Relaxed structures: RhAl2

Films of RhAl2 with (10-10) faces were cut to different thicknesses. Each has the bulk's composition, and bare surfaces. The in-plane lattice was held at the bulk's, and all atoms relaxed.

RhAl2 (P-62m), relaxed in r2SCAN:
{"group": "P-62m", "cell": {"a": 7.11, "c": 2.931}, "sites": [["Al", "3f", 0, 0.6253, 0], ["Al", "3g", 0, 0.2863, 0.5], ["Rh", "1a", 0, 0, 0], ["Rh", "2d", "1/3", "2/3", 0.5]]}

RhAl2 (P-62m), relaxed in PBEsol:
{"group": "P-62m", "cell": {"a": 7.096, "c": 2.935}, "sites": [["Al", "3f", 0, 0.6245, 0], ["Al", "3g", 0, 0.2857, 0.5], ["Rh", "1a", 0, 0, 0], ["Rh", "2d", "1/3", "2/3", 0.5]]}

RhAl2 (P-62m), relaxed in r2SCAN+SOC:
{"group": "P-62m", "cell": {"a": 7.11, "c": 2.931}, "sites": [["Al", "3f", 0, 0.6253, 0], ["Al", "3g", 0, 0.2863, 0.5], ["Rh", "1a", 0, 0, 0], ["Rh", "2d", "1/3", "2/3", 0.5]]}

The (10-10) surface of RhAl2 (P-62m), 6.1 Å film, relaxed in r2SCAN:
9
Lattice="7.11 0 0 0 2.9311 0 0 0 17.6152" pbc="T T F"
Al 2.074 0 6.499
Rh 0.047 1.466 6.885
Al 4.624 1.466 7.004
Rh 3.576 0 8.808
Al 6.274 0 8.808
Al 1.544 1.466 8.808
Al 4.624 1.466 10.611
Rh 0.047 1.466 10.731
Al 2.074 0 11.116

The (10-10) surface of RhAl2 (P-62m), 6.1 Å film, relaxed in PBEsol:
9
Lattice="7.0957 0 0 0 2.9354 0 0 0 17.6152" pbc="T T F"
Al 2.057 0 6.492
Rh 0.043 1.468 6.895
Al 4.612 1.468 6.993
Rh 3.582 0 8.808
Al 6.268 0 8.808
Al 1.561 1.468 8.808
Al 4.612 1.468 10.622
Rh 0.043 1.468 10.72
Al 2.057 0 11.124

The (10-10) surface of RhAl2 (P-62m), 6.1 Å film, relaxed in r2SCAN+SOC:
9
Lattice="7.11 0 0 0 2.931 0 0 0 17.6152" pbc="T T F"
Al 2.074 0 6.5
Rh 0.046 1.466 6.884
Al 4.624 1.466 7.004
Rh 3.576 0 8.808
Al 6.274 0 8.808
Al 1.544 1.466 8.808
Al 4.624 1.466 10.611
Rh 0.046 1.466 10.731
Al 2.074 0 11.116

The (10-10) surface of RhAl2 (P-62m), 12.3 Å film, relaxed in r2SCAN:
18
Lattice="7.11 0 0 0 2.9311 0 0 0 23.7622" pbc="T T F"
Al 2.038 0 6.491
Rh 0.004 1.466 6.892
Al 4.592 1.466 6.984
Rh 3.566 0 8.801
Al 6.248 0 8.788
Al 1.531 1.466 8.806
Al 4.616 1.466 10.532
Rh 0.039 1.466 10.888
Al 2.252 0 11.108
Al 5.807 0 12.654
Rh 3.594 1.466 12.875
Al 1.061 1.466 13.23
Rh 0.011 0 14.961
Al 2.693 0 14.974
Al 5.086 1.466 14.956
Al 1.037 1.466 16.778
Rh 3.559 1.466 16.87
Al 5.593 0 17.272

The (10-10) surface of RhAl2 (P-62m), 12.3 Å film, relaxed in PBEsol:
18
Lattice="7.0957 0 0 0 2.9354 0 0 0 23.7622" pbc="T T F"
Al 2.017 0 6.496
Rh 0.003 1.468 6.913
Al 4.59 1.468 6.978
Rh 3.563 0 8.792
Al 6.243 0 8.804
Al 1.538 1.468 8.82
Al 4.599 1.468 10.526
Rh 0.038 1.468 10.896
Al 2.243 0 11.116
Al 5.791 0 12.646
Rh 3.586 1.468 12.866
Al 1.051 1.468 13.237
Al 5.086 1.468 14.942
Rh 0.015 0 14.97
Al 2.695 0 14.958
Al 1.043 1.468 16.784
Rh 3.551 1.468 16.849
Al 5.565 0 17.267

The (10-10) surface of RhAl2 (P-62m), 12.3 Å film, relaxed in r2SCAN+SOC:
18
Lattice="7.11 0 0 0 2.931 0 0 0 23.7622" pbc="T T F"
Al 2.038 0 6.491
Rh 0.004 1.466 6.892
Al 4.593 1.466 6.983
Rh 3.566 0 8.8
Al 6.248 0 8.787
Al 1.531 1.466 8.807
Al 4.615 1.466 10.532
Rh 0.038 1.466 10.887
Al 2.251 0 11.109
Al 5.806 0 12.653
Rh 3.593 1.466 12.875
Al 1.06 1.466 13.23
Rh 0.011 0 14.962
Al 2.693 0 14.975
Al 5.086 1.466 14.955
Al 1.038 1.466 16.779
Rh 3.559 1.466 16.87
Al 5.593 0 17.271

The (10-10) surface of RhAl2 (P-62m), 18.4 Å film, relaxed in r2SCAN:
27
Lattice="7.11 0 0 0 2.9311 0 0 0 29.9092" pbc="T T F"
Al 2.027 0 6.493
Rh 7.104 1.466 6.885
Al 4.586 1.466 6.983
Rh 3.556 0 8.801
Al 6.235 0 8.784
Al 1.522 1.466 8.804
Al 4.603 1.466 10.54
Rh 0.022 1.466 10.866
Al 2.239 0 11.106
Al 5.799 0 12.65
Rh 3.579 1.466 12.881
Al 1.043 1.466 13.206
Rh 0.017 0 14.955
Al 2.691 0 14.955
Al 5.09 1.466 14.955
Al 1.043 1.466 16.703
Rh 3.579 1.466 17.028
Al 5.799 0 17.259
Al 2.239 0 18.803
Rh 0.022 1.466 19.043
Al 4.603 1.466 19.369
Rh 3.556 0 21.108
Al 6.235 0 21.125
Al 1.522 1.466 21.105
Al 4.586 1.466 22.927
Rh 7.104 1.466 23.024
Al 2.027 0 23.416

The (10-10) surface of RhAl2 (P-62m), 18.4 Å film, relaxed in PBEsol:
27
Lattice="7.0957 0 0 0 2.9354 0 0 0 29.9092" pbc="T T F"
Al 2.007 0 6.502
Rh 7.089 1.468 6.912
Al 4.58 1.468 6.983
Rh 3.554 0 8.802
Al 6.229 0 8.805
Al 1.529 1.468 8.821
Al 4.587 1.468 10.542
Rh 0.023 1.468 10.878
Al 2.233 0 11.12
Al 5.784 0 12.65
Rh 3.572 1.468 12.883
Al 1.038 1.468 13.215
Rh 0.016 0 14.955
Al 2.693 0 14.955
Al 5.085 1.468 14.955
Al 1.038 1.468 16.694
Rh 3.572 1.468 17.026
Al 5.784 0 17.26
Al 2.233 0 18.789
Rh 0.023 1.468 19.031
Al 4.587 1.468 19.368
Rh 3.554 0 21.107
Al 6.229 0 21.104
Al 1.529 1.468 21.088
Al 4.58 1.468 22.926
Rh 7.089 1.468 22.998
Al 2.007 0 23.407

The (10-10) surface of RhAl2 (P-62m), 18.4 Å film, relaxed in r2SCAN+SOC:
27
Lattice="7.11 0 0 0 2.931 0 0 0 29.9092" pbc="T T F"
Al 2.028 0 6.493
Rh 7.105 1.466 6.885
Al 4.585 1.466 6.982
Rh 3.556 0 8.801
Al 6.235 0 8.784
Al 1.522 1.466 8.804
Al 4.603 1.466 10.54
Rh 0.022 1.466 10.866
Al 2.239 0 11.106
Al 5.799 0 12.65
Rh 3.579 1.466 12.882
Al 1.042 1.466 13.206
Rh 0.017 0 14.955
Al 2.691 0 14.955
Al 5.09 1.466 14.955
Al 1.042 1.466 16.703
Rh 3.579 1.466 17.028
Al 5.799 0 17.26
Al 2.239 0 18.804
Rh 0.022 1.466 19.044
Al 4.603 1.466 19.369
Rh 3.556 0 21.108
Al 6.235 0 21.125
Al 1.522 1.466 21.105
Al 4.585 1.466 22.927
Rh 7.105 1.466 23.025
Al 2.028 0 23.416
